Relaxed structures from a DFT study of InGaZnO4 (R3m) with Si on 6.25% of the In sites (7.7×10²⁰ cm⁻³); crystal with Ga and Zn in separate layers, periodic array of neutral dopants, at the undoped r2SCAN lattice

They can include metastable forms, forms that only their symmetry keeps from distorting, and reference structures, such as a clean host or a free molecule. Many lattices were held, and may come from another functional.

A doped cell (16 Ga, 15 In, 64 O, 1 Si and 16 Zn atoms), relaxed in r2SCAN on the undoped crystal's lattice:
112
Lattice="-6.6213 3.8228 8.5883 6.6213 3.8228 8.5883 0 7.6456 -8.5883" pbc="T T T"
O -0.026 7.622 -6.015
O -0.012 3.843 -4.102
O 1.632 6.691 -4.102
O -0.031 9.539 -4.086
O 3.311 9.553 -4.101
In -0.061 7.639 -3.067
O -1.946 8.433 -2.074
O -0.047 5.762 -2.002
O 1.611 8.585 -1.995
Zn -1.697 8.577 -0.066
Zn 1.646 2.862 0.003
Zn -0.013 5.742 -0.011
Zn 3.311 5.745 0.003
Zn 1.646 8.603 -0.032
Zn -3.311 11.454 -0.011
O -1.681 4.786 0.537
O -0.019 7.664 0.537
O -4.972 10.487 0.537
O -1.649 10.487 0.537
O 1.63 10.498 0.532
O 4.991 10.498 0.532
O -0.022 1.899 0.571
O 1.646 4.784 0.555
O -3.311 7.646 0.586
O 3.311 7.671 0.571
O 3.311 11.468 2.326
Ga -0.019 1.9 2.534
O 1.64 2.858 2.52
Ga -1.67 4.781 2.524
Ga 1.65 4.782 2.531
O -3.311 5.739 2.528
O -0.012 5.741 2.504
O 3.311 5.752 2.52
Ga -3.311 7.646 2.548
Ga -0.009 7.657 2.524
Ga 3.311 7.668 2.534
O -4.962 8.599 2.528
O -1.659 8.599 2.528
Ga -4.971 10.499 2.524
Ga -1.65 10.499 2.524
Ga 1.687 10.531 2.511
Ga 4.935 10.531 2.511
O -3.311 11.454 2.504
O -1.689 2.856 2.573
O 1.648 8.636 2.573
O 4.973 8.636 2.573
O 0.026 11.445 2.573
O -4.955 4.758 4.486
O -1.666 4.758 4.486
O 1.652 4.78 4.487
O 4.969 4.78 4.487
O -3.311 7.646 4.502
O 0.012 7.665 4.486
O 3.311 7.681 4.502
O -1.632 10.513 4.486
O 1.941 10.678 4.528
O 4.68 10.678 4.528
O 3.311 13.05 4.528
O 0.031 13.362 4.502
In -1.691 2.818 5.521
In -0.003 5.736 5.549
In 1.68 8.657 5.521
In 4.941 8.657 5.521
In -3.311 11.465 5.549
In 0.061 11.462 5.521
Si 3.311 11.468 5.54
In 1.65 2.864 5.559
In -3.311 5.729 5.56
In 3.311 5.741 5.559
In -4.971 8.604 5.56
In -1.651 8.604 5.56
O 3.311 9.893 6.514
O 1.946 12.256 6.514
O -3.311 3.768 6.586
O -0.037 3.792 6.593
O 3.311 3.823 6.613
O -4.973 6.686 6.62
O -1.649 6.686 6.62
O 1.663 6.737 6.593
O 4.958 6.737 6.593
O -3.311 9.565 6.62
O 0.047 9.584 6.586
O -1.611 12.408 6.593
Zn 3.311 9.605 8.522
Zn 1.697 12.4 8.522
Zn -0.004 3.814 8.556
Zn 3.311 3.823 8.589
Zn -1.646 6.685 8.592
Zn 1.661 6.697 8.556
Zn 4.96 6.697 8.556
Zn 0.013 9.564 8.578
Zn -1.646 12.425 8.556
O -3.311 5.724 9.143
O 3.311 5.763 9.121
O -1.646 8.607 9.143
O 1.681 8.609 9.125
O 0.019 11.487 9.125
O 0.022 5.722 9.16
Ga -3.311 5.728 11.119
Ga 0.019 5.723 11.122
Ga 3.311 5.698 11.099
O -1.64 6.681 11.108
Ga -1.65 8.605 11.119
Ga 1.67 8.604 11.112
O 0.012 9.564 11.092
Ga 0.009 11.48 11.112
O 1.689 6.679 11.161
In 1.691 6.641 14.11
In -1.65 6.687 14.148
In 0.003 9.559 14.138
O 0.037 7.615 15.182
Zn 0.004 7.637 17.144
